Relaxed structures: Ba2LaCu3O7

Biaxial strain was applied to Ba2LaCu3O7 in the (001) plane. Positive strain is tensile. Indices refer to the conventional cell of the ordered crystal (Pmmm). The atoms and the rest of the lattice relaxed, so that the only stress is the imposed one.

Ba2LaCu3O7 (Pmmm), relaxed in PBEsol (VASP):
{"group": "Pmmm", "cell": {"a": 3.857, "b": 3.907, "c": 11.627}, "sites": [["Ba", "2q", 0, 0, 0.1788], ["Cu", "1f", 0.5, 0.5, 0], ["Cu", "2t", 0.5, 0.5, 0.342], ["La", "1c", 0, 0, 0.5], ["O", "1b", 0.5, 0, 0], ["O", "2r", 0, 0.5, 0.3659], ["O", "2s", 0.5, 0, 0.3656], ["O", "2t", 0.5, 0.5, 0.1593]]}

Ba2LaCu3O7 (Pmmm), -1.6% biaxial strain in the (001) plane, relaxed in PBEsol (VASP):
{"group": "Pmmm", "cell": {"a": 3.795, "b": 3.845, "c": 11.787}, "sites": [["Ba", "2q", 0, 0, 0.1782], ["Cu", "1f", 0.5, 0.5, 0], ["Cu", "2t", 0.5, 0.5, 0.3413], ["La", "1c", 0, 0, 0.5], ["O", "1b", 0.5, 0, 0], ["O", "2r", 0, 0.5, 0.3667], ["O", "2s", 0.5, 0, 0.3654], ["O", "2t", 0.5, 0.5, 0.1577]]}

Ba2LaCu3O7 (Pmmm), -0.8% biaxial strain in the (001) plane, relaxed in PBEsol (VASP):
{"group": "Pmmm", "cell": {"a": 3.826, "b": 3.876, "c": 11.705}, "sites": [["Ba", "2q", 0, 0, 0.1785], ["Cu", "1f", 0.5, 0.5, 0], ["Cu", "2t", 0.5, 0.5, 0.3416], ["La", "1c", 0, 0, 0.5], ["O", "1b", 0.5, 0, 0], ["O", "2r", 0, 0.5, 0.3662], ["O", "2s", 0.5, 0, 0.3655], ["O", "2t", 0.5, 0.5, 0.1585]]}

Ba2LaCu3O7 (Pmmm), +0.8% biaxial strain in the (001) plane, relaxed in PBEsol (VASP):
{"group": "Pmmm", "cell": {"a": 3.888, "b": 3.938, "c": 11.553}, "sites": [["Ba", "2q", 0, 0, 0.179], ["Cu", "1f", 0.5, 0.5, 0], ["Cu", "2t", 0.5, 0.5, 0.3422], ["La", "1c", 0, 0, 0.5], ["O", "1b", 0.5, 0, 0], ["O", "2r", 0, 0.5, 0.3656], ["O", "2s", 0.5, 0, 0.3657], ["O", "2t", 0.5, 0.5, 0.16]]}

Ba2LaCu3O7 (Pmmm), +1.6% biaxial strain in the (001) plane, relaxed in PBEsol (VASP):
{"group": "Pmmm", "cell": {"a": 3.919, "b": 3.97, "c": 11.484}, "sites": [["Ba", "2q", 0, 0, 0.1793], ["Cu", "1f", 0.5, 0.5, 0], ["Cu", "2t", 0.5, 0.5, 0.3424], ["La", "1c", 0, 0, 0.5], ["O", "1b", 0.5, 0, 0], ["O", "2r", 0, 0.5, 0.3654], ["O", "2s", 0.5, 0, 0.3658], ["O", "2t", 0.5, 0.5, 0.1607]]}

Ba2LaCu3O7 (Pmmm), +1.6% biaxial strain in the (001) plane, other dimensions held, relaxed in PBEsol (VASP):
{"group": "Pmmm", "cell": {"a": 3.919, "b": 3.97, "c": 11.627}, "sites": [["Ba", "2q", 0, 0, 0.1794], ["Cu", "1f", 0.5, 0.5, 0], ["Cu", "2t", 0.5, 0.5, 0.3421], ["La", "1c", 0, 0, 0.5], ["O", "1b", 0.5, 0, 0], ["O", "2r", 0, 0.5, 0.366], ["O", "2s", 0.5, 0, 0.3662], ["O", "2t", 0.5, 0.5, 0.1595]]}
